Relaxed structures: CdHgZnTe3

Films of CdHgZnTe3 with (100) faces were cut to different thicknesses. Each has the bulk's composition, and bare surfaces. Indices refer to the conventional cell of the ordered crystal (Imm2). On the tetragonal axes of the simpler crystal in which Cd and Hg aren't told apart, (100) is of the type {100}. The in-plane lattice was held at the bulk's, and all atoms relaxed.

The (100) surface of CdHgZnTe3 (Imm2), 4.5 Å film, relaxed in r2SCAN (VASP):
12
Lattice="19.3511 0 0 0 4.5286 0 0 0 15.2429" pbc="T T F"
Te 8.292 0 6.076
Te 1.963 0 6.348
Te 14.627 0 6.322
Cd 9.49 2.264 7.165
Zn 2.984 2.264 7.264
Hg 15.859 2.264 7.396
Hg 6.183 0 7.847
Zn 12.659 0 7.979
Cd 19.166 0 8.078
Te 4.952 2.264 8.921
Te 11.638 2.264 8.895
Te 17.968 2.264 9.167

The (100) surface of CdHgZnTe3 (Imm2), 6.7 Å film, relaxed in r2SCAN (VASP):
18
Lattice="19.3511 0 0 0 4.5286 0 0 0 17.4858" pbc="T T F"
Te 8.028 0 6.212
Te 1.848 0 6.29
Te 14.328 0 6.396
Cd 9.448 2.264 6.928
Zn 2.991 2.264 6.998
Hg 15.789 2.264 7.031
Cd 0.419 0 8.743
Hg 6.752 0 8.743
Zn 13.101 0 8.743
Te 4.927 2.264 8.743
Te 11.578 2.264 8.743
Te 18.006 2.264 8.743
Zn 2.991 2.264 10.487
Hg 15.789 2.264 10.454
Cd 9.448 2.264 10.558
Te 14.328 0 11.09
Te 1.848 0 11.196
Te 8.028 0 11.274

The (100) surface of CdHgZnTe3 (Imm2), 9.0 Å film, relaxed in r2SCAN (VASP):
24
Lattice="19.3511 0 0 0 4.5286 0 0 0 19.7286" pbc="T T F"
Te 8.026 0 6.158
Te 1.935 0 6.252
Te 14.342 0 6.303
Zn 2.972 2.264 7.117
Cd 9.366 2.264 7.058
Hg 15.731 2.264 7.114
Cd 0.256 0 8.503
Hg 6.525 0 8.507
Zn 12.998 0 8.544
Te 11.533 2.264 8.793
Te 17.918 2.264 8.813
Te 4.83 2.264 8.934
Te 14.505 0 10.794
Te 1.858 0 10.936
Te 8.242 0 10.915
Zn 3.322 2.264 11.184
Cd 9.931 2.264 11.225
Hg 16.2 2.264 11.221
Hg 6.055 0 12.614
Zn 12.647 0 12.612
Cd 19.042 0 12.671
Te 4.666 2.264 13.426
Te 11.61 2.264 13.477
Te 17.701 2.264 13.571
